Orthorhombic W3Fe from first principles

This crystal was built from W3Cr (Cmmm) by replacing Cr by Fe.

r2SCAN: meta-GGA DFT (our DFT code), gave the structure
HSE06: hybrid DFT (our DFT code), relaxed for itself
PBEsol: plane-wave DFT (our DFT code), relaxed for itself

Computing times, on virtual CPUs of a shared AMD EPYC server
Method | k-points | One run
r2SCAN (our DFT code) | 15×15×4 | 73 s on 1 CPU
r2SCAN (VASP) | 15×15×4 | not given
PBEsol (our DFT code) | 15×15×4 | 50 s on 1 CPU
r2SCAN+rVV10 (our DFT code) | 15×15×4 | 86 s on 1 CPU
HISS (our DFT code) | 12×12×3 | 2.1 min on 4 CPUs
HSE06 (our DFT code) | 12×12×3 | 2 min on 4 CPUs
One run is the wall time to compute the 4-atom cell from scratch, at fixed geometry with those k-points, plus any analysis of its bands, orbitals and charges, which differs between methods.

r2SCAN tends to overstate a metal's moments. HSE06 tends to make a metal's bands too wide and its moments too large, so a GGA is often nearer to measurement. The density of states is a broadened average over interpolated bands, and can be 20% or more from the value at the Fermi level itself. Bulk W3Fe was computed with parallel spins. At its relaxed geometry under PBEsol, the lower of two antiparallel starts ends within 15 meV per magnetic atom, so the true order is left open. That test may not hold for r2SCAN, which finds much larger moments.

The crystal is orthorhombic (Cmmm). Its primitive cell in fractional coordinates:
a, b, c = 2.699, 2.699, 8.659 Å; α, β, γ = 90°, 90°, 108.48°
Fe 0 0 0.5
W 0 0 0
W 0.5 0.5 0.2606
W 0.5 0.5 0.7394

Property | r2SCAN | HSE06 | PBEsol
Formation energy (eV/atom) | 0.116 | 0.133 | 0.089
Spin moment per atom (μB) | 0.58 | 0.63 | 0.47
Volume per atom (Å³) | 14.96 | 15.10 | 14.57
Bulk modulus (GPa) | n/a | n/a | 283
Density of states at E_F (states/eV per atom) | 0.51 | 0.40 | 0.69
Shear modulus (GPa) | n/a | n/a | 131

It has no band gap in r2SCAN, and the states at the Fermi level are mainly W d and Fe d. It has none in HISS or HSE06 either. The machine-learned potential SevenNet-l3i5 disagrees on the shear modulus, giving 95 GPa. r2SCAN-L in the program VASP has no result, as it failed a test of convergence.

At 0 K, r2SCAN finds no imaginary vibration at the zone centre. In r2SCAN it is unstable against its elements.